Relaxed structures: Ti3IrO

In Ti3IrO, one Ir atom in 6 was replaced by Mn, Ru or Pb. All runs used one cell of 30 atoms, in which the atoms and the lattice relaxed.

Ti3IrO (Cmcm), relaxed in HSE06:
{"group": "Cmcm", "cell": {"a": 2.97, "b": 10.848, "c": 8.239}, "sites": [["Ir", "4c", 0, 0.2537, 0.75], ["O", "4a", 0, 0, 0], ["Ti", "4c", 0, 0.0435, 0.25], ["Ti", "8f", 0, 0.3688, 0.0518]]}

Mn substituting for Ir in Ti3IrO (Cmcm), 1 in 6, relaxed in r2SCAN:
{"group": "Amm2", "cell": {"a": 8.222, "b": 8.991, "c": 10.804}, "sites": [["Ir", "2a", 0, 0, 0.0784], ["Ir", "4d", 0, 0.1672, 0.5777], ["Ir", "4e", 0.5, 0.1642, 0.0875], ["Mn", "2b", 0.5, 0, 0.5911], ["O", "4c", 0.2501, 0, 0.3342], ["O", "8f", 0.2499, 0.1679, 0.8334], ["Ti", "2a", 0, 0, 0.378], ["Ti", "2b", 0.5, 0, 0.2904], ["Ti", "4c", 0.2041, 0, 0.6996], ["Ti", "4c", 0.3015, 0, 0.9629], ["Ti", "4d", 0, 0.1684, 0.878], ["Ti", "4e", 0.5, 0.1628, 0.7828], ["Ti", "8f", 0.1983, 0.1671, 0.2023], ["Ti", "8f", 0.309, 0.1627, 0.4685]]}

Mn substituting for Ir in Ti3IrO (Cmcm), 1 in 6, relaxed in PBEsol:
{"group": "Amm2", "cell": {"a": 8.189, "b": 8.922, "c": 10.693}, "sites": [["Ir", "2a", 0, 0, 0.0788], ["Ir", "4d", 0, 0.1671, 0.5782], ["Ir", "4e", 0.5, 0.1636, 0.0874], ["Mn", "2b", 0.5, 0, 0.5912], ["O", "4c", 0.2502, 0, 0.3346], ["O", "8f", 0.2503, 0.1678, 0.8333], ["Ti", "2a", 0, 0, 0.3772], ["Ti", "2b", 0.5, 0, 0.2918], ["Ti", "4c", 0.2071, 0, 0.6997], ["Ti", "4c", 0.2987, 0, 0.9623], ["Ti", "4d", 0, 0.1685, 0.8769], ["Ti", "4e", 0.5, 0.1632, 0.7834], ["Ti", "8f", 0.2006, 0.1669, 0.203], ["Ti", "8f", 0.3066, 0.1635, 0.4676]]}

Mn substituting for Ir in Ti3IrO (Cmcm), 1 in 6, relaxed in HSE06:
{"group": "Amm2", "cell": {"a": 8.185, "b": 8.941, "c": 10.801}, "sites": [["Ir", "2a", 0, 0, 0.0782], ["Ir", "4d", 0, 0.1673, 0.5778], ["Ir", "4e", 0.5, 0.1642, 0.0874], ["Mn", "2b", 0.5, 0, 0.5901], ["O", "4c", 0.2498, 0, 0.3343], ["O", "8f", 0.2494, 0.1683, 0.8332], ["Ti", "2a", 0, 0, 0.3779], ["Ti", "2b", 0.5, 0, 0.2898], ["Ti", "4c", 0.2029, 0, 0.6995], ["Ti", "4c", 0.3019, 0, 0.9628], ["Ti", "4d", 0, 0.1685, 0.878], ["Ti", "4e", 0.5, 0.1615, 0.7834], ["Ti", "8f", 0.198, 0.1671, 0.2022], ["Ti", "8f", 0.3106, 0.162, 0.469]]}

Ru substituting for Ir in Ti3IrO (Cmcm), 1 in 6, relaxed in r2SCAN:
{"group": "Amm2", "cell": {"a": 8.258, "b": 8.986, "c": 10.844}, "sites": [["Ir", "2a", 0, 0, 0.0788], ["Ir", "4d", 0, 0.1666, 0.5784], ["Ir", "4e", 0.5, 0.166, 0.0875], ["O", "4c", 0.2498, 0, 0.3332], ["O", "8f", 0.2496, 0.167, 0.8335], ["Ru", "2b", 0.5, 0, 0.589], ["Ti", "2a", 0, 0, 0.3768], ["Ti", "2b", 0.5, 0, 0.2893], ["Ti", "4c", 0.1989, 0, 0.702], ["Ti", "4c", 0.3014, 0, 0.9641], ["Ti", "4d", 0, 0.1677, 0.8779], ["Ti", "4e", 0.5, 0.1658, 0.7877], ["Ti", "8f", 0.1988, 0.167, 0.2021], ["Ti", "8f", 0.304, 0.1653, 0.4655]]}

Ru substituting for Ir in Ti3IrO (Cmcm), 1 in 6, relaxed in PBEsol:
{"group": "Amm2", "cell": {"a": 8.219, "b": 8.909, "c": 10.747}, "sites": [["Ir", "2a", 0, 0, 0.079], ["Ir", "4d", 0, 0.1665, 0.5786], ["Ir", "4e", 0.5, 0.1659, 0.0874], ["O", "4c", 0.2499, 0, 0.3333], ["O", "8f", 0.2498, 0.167, 0.8334], ["Ru", "2b", 0.5, 0, 0.5892], ["Ti", "2a", 0, 0, 0.3757], ["Ti", "2b", 0.5, 0, 0.2905], ["Ti", "4c", 0.2014, 0, 0.7025], ["Ti", "4c", 0.299, 0, 0.9635], ["Ti", "4d", 0, 0.1676, 0.8767], ["Ti", "4e", 0.5, 0.1662, 0.7888], ["Ti", "8f", 0.2011, 0.1669, 0.2026], ["Ti", "8f", 0.3014, 0.1656, 0.4649]]}

Ru substituting for Ir in Ti3IrO (Cmcm), 1 in 6, relaxed in HSE06:
{"group": "Amm2", "cell": {"a": 8.219, "b": 8.932, "c": 10.837}, "sites": [["Ir", "2a", 0, 0, 0.0791], ["Ir", "4d", 0, 0.1667, 0.5786], ["Ir", "4e", 0.5, 0.1657, 0.0871], ["O", "4c", 0.2496, 0, 0.3332], ["O", "8f", 0.2493, 0.1671, 0.8335], ["Ru", "2b", 0.5, 0, 0.5882], ["Ti", "2a", 0, 0, 0.3767], ["Ti", "2b", 0.5, 0, 0.2893], ["Ti", "4c", 0.1984, 0, 0.702], ["Ti", "4c", 0.3017, 0, 0.9641], ["Ti", "4d", 0, 0.1679, 0.8779], ["Ti", "4e", 0.5, 0.165, 0.7878], ["Ti", "8f", 0.1985, 0.1671, 0.2021], ["Ti", "8f", 0.3049, 0.1651, 0.4658]]}

Pb substituting for Ir in Ti3IrO (Cmcm), 1 in 6, relaxed in r2SCAN:
{"group": "Amm2", "cell": {"a": 8.314, "b": 9.067, "c": 10.93}, "sites": [["Ir", "2a", 0, 0, 0.0788], ["Ir", "4d", 0, 0.1678, 0.5793], ["Ir", "4e", 0.5, 0.1638, 0.0851], ["O", "4c", 0.2525, 0, 0.3326], ["O", "8f", 0.248, 0.1641, 0.8332], ["Pb", "2b", 0.5, 0, 0.5938], ["Ti", "2a", 0, 0, 0.3754], ["Ti", "2b", 0.5, 0, 0.285], ["Ti", "4c", 0.1913, 0, 0.7043], ["Ti", "4c", 0.3015, 0, 0.9676], ["Ti", "4d", 0, 0.1643, 0.8752], ["Ti", "4e", 0.5, 0.1753, 0.803], ["Ti", "8f", 0.1996, 0.1662, 0.202], ["Ti", "8f", 0.2885, 0.1731, 0.4581]]}

Pb substituting for Ir in Ti3IrO (Cmcm), 1 in 6, relaxed in PBEsol:
{"group": "Amm2", "cell": {"a": 8.273, "b": 8.986, "c": 10.835}, "sites": [["Ir", "2a", 0, 0, 0.0792], ["Ir", "4d", 0, 0.168, 0.5791], ["Ir", "4e", 0.5, 0.1634, 0.0852], ["O", "4c", 0.2524, 0, 0.3329], ["O", "8f", 0.248, 0.1644, 0.8328], ["Pb", "2b", 0.5, 0, 0.5927], ["Ti", "2a", 0, 0, 0.3744], ["Ti", "2b", 0.5, 0, 0.2867], ["Ti", "4c", 0.1934, 0, 0.7047], ["Ti", "4c", 0.2987, 0, 0.9664], ["Ti", "4d", 0, 0.1642, 0.8744], ["Ti", "4e", 0.5, 0.174, 0.8037], ["Ti", "8f", 0.2022, 0.1663, 0.2027], ["Ti", "8f", 0.2864, 0.173, 0.458]]}

Pb substituting for Ir in Ti3IrO (Cmcm), 1 in 6, relaxed in HSE06:
{"group": "Amm2", "cell": {"a": 8.283, "b": 9.005, "c": 10.911}, "sites": [["Ir", "2a", 0, 0, 0.079], ["Ir", "4d", 0, 0.1676, 0.58], ["Ir", "4e", 0.5, 0.1638, 0.0844], ["O", "4c", 0.2533, 0, 0.3316], ["O", "8f", 0.2483, 0.1629, 0.834], ["Pb", "2b", 0.5, 0, 0.5936], ["Ti", "2a", 0, 0, 0.3755], ["Ti", "2b", 0.5, 0, 0.2831], ["Ti", "4c", 0.1912, 0, 0.7048], ["Ti", "4c", 0.3014, 0, 0.9685], ["Ti", "4d", 0, 0.1648, 0.8754], ["Ti", "4e", 0.5, 0.1759, 0.8028], ["Ti", "8f", 0.1993, 0.1659, 0.2029], ["Ti", "8f", 0.2882, 0.1725, 0.4565]]}
